Relaxed structures: SnGe2SeTe2

Films of SnGe2SeTe2 with (11-20) faces were cut to different thicknesses. Each has the bulk's composition, and bare surfaces. Indices refer to the conventional cell of the ordered crystal (P3m1). The in-plane lattice was held at the bulk's, and all atoms relaxed.

SnGe2SeTe2 (P3m1), relaxed in PBE (GPAW):
{"group": "P3m1", "cell": {"a": 4.234, "c": 10.864}, "sites": [["Ge", "1b", "1/3", "2/3", 0.6744], ["Ge", "1c", "2/3", "1/3", 0.3437], ["Se", "1b", "1/3", "2/3", 0.1632], ["Sn", "1a", 0, 0, 0.0276], ["Te", "1a", 0, 0, 0.4805], ["Te", "1c", "2/3", "1/3", 0.8107]]}

SnGe2SeTe2 (P3m1), relaxed in LDA (CP2K):
{"group": "P3m1", "cell": {"a": 4.149, "c": 10.465}, "sites": [["Ge", "1b", "1/3", "2/3", 0.6726], ["Ge", "1c", "2/3", "1/3", 0.3392], ["Se", "1b", "1/3", "2/3", 0.1662], ["Sn", "1a", 0, 0, 0.0266], ["Te", "1a", 0, 0, 0.4812], ["Te", "1c", "2/3", "1/3", 0.8143]]}

The (11-20) surface of SnGe2SeTe2 (P3m1), 4.2 Å film, relaxed in PBE (GPAW):
12
Lattice="10.8626 0 0 0 7.3326 0 0 0 15.1186" pbc="T T F"
Te 5.574 3.699 6.471
Te 1.934 6.239 6.502
Sn 10.691 3.556 6.639
Se 8.989 1.321 6.808
Ge 7.189 6.027 6.754
Ge 3.641 1.156 6.926
Ge 3.641 4.822 8.192
Se 8.989 4.988 8.311
Ge 7.189 2.36 8.364
Sn 10.691 7.222 8.48
Te 5.574 0.033 8.648
Te 1.934 2.573 8.616

The (11-20) surface of SnGe2SeTe2 (P3m1), 4.2 Å film, relaxed in LDA (CP2K):
12
Lattice="10.4646 0 0 0 7.1871 0 0 0 15.1186" pbc="T T F"
Te 5.366 3.603 6.427
Te 1.824 6.132 6.463
Sn 10.31 3.496 6.662
Se 8.651 1.255 6.769
Ge 6.957 5.914 6.8
Ge 3.518 1.162 6.987
Ge 3.518 4.755 8.131
Ge 6.957 2.32 8.319
Se 8.651 4.848 8.35
Sn 10.31 7.089 8.456
Te 5.366 0.009 8.692
Te 1.824 2.539 8.655

The (11-20) surface of SnGe2SeTe2 (P3m1), 6.4 Å film, relaxed in PBE (GPAW) (doubtful: the cell's symmetry or starting geometry may have kept it from a lower structure):
18
Lattice="10.8626 0 0 0 7.3326 0 0 0 17.2371" pbc="T T F"
Te 2.109 6.213 6.514
Sn 10.491 3.525 6.557
Te 5.622 3.773 6.581
Se 9.092 1.371 6.68
Ge 3.473 1.039 6.756
Ge 7.145 5.84 6.754
Te 5.519 0.07 8.619
Sn 10.785 0.078 8.619
Ge 7.351 2.456 8.619
Te 1.817 2.62 8.619
Se 8.955 4.937 8.619
Ge 3.767 4.975 8.619
Ge 3.473 1.039 10.481
Ge 7.145 5.84 10.483
Se 9.092 1.371 10.557
Sn 10.491 3.525 10.681
Te 5.622 3.773 10.656
Te 2.109 6.213 10.723

The (11-20) surface of SnGe2SeTe2 (P3m1), 6.4 Å film, relaxed in LDA (CP2K) (doubtful: the cell's symmetry or starting geometry may have kept it from a lower structure):
18
Lattice="10.4646 0 0 0 7.1871 0 0 0 17.2371" pbc="T T F"
Te 1.99 6.101 6.547
Sn 10.103 3.451 6.561
Te 5.402 3.71 6.604
Se 8.723 1.338 6.725
Ge 3.361 1.03 6.768
Ge 6.928 5.734 6.767
Sn 10.393 0.05 8.619
Te 5.344 0.068 8.619
Ge 7.091 2.395 8.619
Te 1.752 2.563 8.619
Se 8.662 4.836 8.619
Ge 3.622 4.855 8.619
Ge 3.361 1.03 10.469
Se 8.723 1.338 10.512
Ge 6.928 5.734 10.47
Te 5.402 3.71 10.633
Sn 10.103 3.451 10.676
Te 1.99 6.101 10.69

The (11-20) surface of SnGe2SeTe2 (P3m1), 8.5 Å film, relaxed in PBE (GPAW):
24
Lattice="10.8626 0 0 0 7.3326 0 0 0 19.3557" pbc="T T F"
Te 5.589 3.74 6.434
Te 1.983 6.209 6.381
Se 8.993 1.341 6.626
Sn 10.608 3.559 6.614
Ge 3.605 1.092 6.769
Ge 7.206 5.976 6.799
Ge 3.644 4.846 8.186
Ge 7.214 2.384 8.288
Sn 10.715 7.28 8.342
Se 8.998 4.966 8.445
Te 1.955 2.534 8.512
Te 5.529 0.07 8.583
Te 5.529 3.736 10.773
Te 1.955 6.2 10.844
Se 8.998 1.3 10.91
Sn 10.715 3.613 11.014
Ge 7.214 6.05 11.068
Ge 3.644 1.18 11.169
Ge 7.206 2.31 12.556
Ge 3.605 4.758 12.587
Se 8.993 5.007 12.73
Sn 10.608 7.225 12.742
Te 5.589 0.074 12.921
Te 1.983 2.542 12.975

The (11-20) surface of SnGe2SeTe2 (P3m1), 8.5 Å film, relaxed in LDA (CP2K):
24
Lattice="10.4646 0 0 0 7.1871 0 0 0 19.3557" pbc="T T F"
Te 1.887 6.088 6.422
Te 5.392 3.659 6.489
Se 8.648 1.3 6.663
Sn 10.209 3.506 6.727
Ge 3.483 1.085 6.854
Ge 6.974 5.862 6.913
Ge 3.513 4.76 8.224
Ge 6.988 2.331 8.336
Sn 10.322 7.141 8.374
Te 1.864 2.476 8.605
Se 8.656 4.849 8.587
Te 5.317 0.065 8.672
Te 5.317 3.658 10.684
Se 8.656 1.256 10.769
Te 1.864 6.069 10.751
Sn 10.322 3.547 10.981
Ge 6.988 5.925 11.02
Ge 3.513 1.166 11.132
Ge 6.974 2.268 12.443
Ge 3.483 4.679 12.501
Sn 10.209 7.099 12.629
Se 8.648 4.893 12.693
Te 5.392 0.066 12.867
Te 1.887 2.495 12.934
